Relaxed structures: NdTe3

Sheets with different numbers of (010) layers were taken from layered NdTe3, stacked as in the bulk. Each sheet stands free in vacuum, and its atoms and in-plane lattice relaxed.

NdTe3 (Cmcm), spin-polarized, relaxed in rVV10 (our DFT code):
{"group": "Cmcm", "cell": {"a": 4.44, "b": 26.397, "c": 4.431}, "sites": [["Nd", "4c", 0, 0.1706, 0.75], ["Te", "4c", 0, 0.0714, 0.25], ["Te", "4c", 0, 0.296, 0.75], ["Te", "4c", 0, 0.4283, 0.25]]}

A sheet of NdTe3 (Cmcm), 1 layer, spin-polarized, relaxed in rVV10 (our DFT code):
8
Lattice="4.4401 0 0 0 4.4401 0 0 0 22.4246" pbc="T T F"
Te 2.22 1.11 6.5
Te 0 3.33 6.5
Nd 0 1.11 9.117
Te 2.22 3.33 9.999
Te 0 1.11 12.426
Nd 2.22 3.33 13.308
Te 2.22 1.11 15.925
Te 0 3.33 15.925

A sheet of NdTe3 (Cmcm), 1 layer, spin-polarized, relaxed in r2SCAN+D3(BJ) (VASP):
8
Lattice="4.37 0 0 0 4.37 0 0 0 22.4246" pbc="T T F"
Te 2.185 1.093 6.546
Te 0 3.278 6.546
Nd 0 1.093 9.132
Te 2.185 3.278 10.017
Te 0 1.093 12.408
Nd 2.185 3.278 13.293
Te 2.185 1.093 15.878
Te 0 3.278 15.878

A sheet of NdTe3 (Cmcm), 2 layers, spin-polarized, relaxed in rVV10 (our DFT code):
16
Lattice="4.4394 0 0 0 4.4402 0 0 0 35.6097" pbc="T T F"
Te 2.22 1.11 6.485
Te 0 3.33 6.485
Nd 0 1.11 9.103
Te 2.22 3.33 9.984
Te 0 1.11 12.411
Nd 2.22 3.33 13.295
Te 2.22 1.11 15.911
Te 0 3.33 15.907
Te 0 1.11 19.703
Te 2.22 3.33 19.699
Nd 2.22 1.11 22.315
Te 0 3.33 23.199
Te 2.22 1.11 25.625
Nd 0 3.33 26.507
Te 0 1.11 29.124
Te 2.22 3.33 29.124
